Computed properties of LiOsP2O6 (R3m)

LiOsP2O6 was built from LiOsBi2O6 (R3) by replacing Bi by P.

Structure relaxed by PBEsol in the program VASP. Also run on that structure: the hybrid HSE06 (VASP) and r2SCAN (VASP). Relaxed separately: the machine-learned potential SevenNet-0.

Computing times, on virtual CPUs of a shared AMD EPYC server
Method | k-points | One run
PBEsol (VASP) | 7×7×7 | 5.3 min on 4 CPUs
TASK (VASP) | 7×7×7 | 6 min on 6 CPUs
r2SCAN (VASP) | 7×7×7 | 8.6 min on 6 CPUs
HSE06 (VASP) | 4×4×4 | 23 min on 16 CPUs
SevenNet-0 | n/a | under 1 s on 1 CPU
One run is the wall time to compute the 10-atom cell from scratch, at fixed geometry with those k-points, plus any analysis of its bands, orbitals and charges, which differs between methods.

An atom moved by 0.8 Å as the cell relaxed, so its bonds may not be those that it was built with. Spin-orbit coupling is left out of the properties listed below, though the crystal holds Os. The formation energy's elemental references include orthorhombic P. The spins were started parallel, and another order may lie lower.

Trigonal, R3m (No. 160, hexagonal axes), with a = 5.442 Å, c = 15.584 Å
Li 3a (0, 0, 0.9941)
O 9b (0.0412, 0.5206, 0.2880), 9b (0.1530, 0.3060, 0.1306)
Os 3a (0, 0, 0.5282)
P 3a (0, 0, 0.1822), 3a (0, 0, 0.6839)

Li has 3 O at 1.87 Å.

Band gap (eV): PBEsol gives 0.17, HSE06 gives 1.59, r2SCAN gives 0.71
Formation energy (eV/atom): PBEsol gives −1.354, SevenNet-0 gives −1.375
Spin moment per atom (μB): PBEsol gives 0.30, HSE06 gives 0.30, r2SCAN gives 0.30
Volume per atom (Å³): PBEsol gives 13.32, SevenNet-0 gives 14.15
Harmonic-mean electron mass (m_e): r2SCAN gives 1.917

The PBEsol gap is so narrow that the bands may be crossed or inverted.

At 0 K, SevenNet-0 finds it unstable, with imaginary vibration at the zone centre (down to 35i cm⁻¹).